Computed properties of NbW3 (P4/mmm)

This crystal was derived from NbMo3 (P4/mmm; itself made from Mo by substitution) by replacing Mo by W.

Method
We optimised the atoms and lattice with plane-wave PBEsol in VASP, keeping the symmetry. For comparison we relaxed it with the machine-learned potential SevenNet-0.

Computing times, on virtual CPUs of a shared server
Method | k-points | One run
PBEsol (VASP) | 9×9×12 | not given
r2SCAN (Quantum ESPRESSO) | 9×9×12 | 7.7 min on 4 CPUs
SevenNet-0 | n/a | under 1 s on 1 CPU
One run is the wall time to compute the 4-atom cell from scratch, at fixed geometry with those k-points, plus any analysis of its bands, orbitals and charges, which differs between methods.

The density of states is a broadened average over interpolated bands, and can be 20% or more from the value at the Fermi level itself. The Fermi velocity is from interpolated bands, which at times puts it 10 to 20% too low.

Structure
The crystal is tetragonal (P4/mmm). Its primitive cell in POSCAR format:
NbW3
1.0
4.4955 0 0
0 4.4955 0
0 0 3.1795
Nb W
1 3
Direct
0 0 0.5
0 0.5 0
0.5 0.5 0.5
0.5 0 0

Properties
Property | Method and value
Formation energy (eV/atom) | PBEsol gives −0.064, SevenNet-0 gives −0.140
Volume per atom (Å³) | PBEsol gives 16.06, SevenNet-0 gives 16.58
Bulk modulus (GPa) | SevenNet-0 gives 290
Density of states at E_F (states/eV per atom) | PBEsol gives 0.38
Mean Fermi velocity (10⁵ m/s) | PBEsol gives 8.0

It has no band gap in PBEsol, and the states at the Fermi level are mainly W d.

Stability
At 0 K, SevenNet-0 finds no imaginary vibration in a supercell of 64 atoms.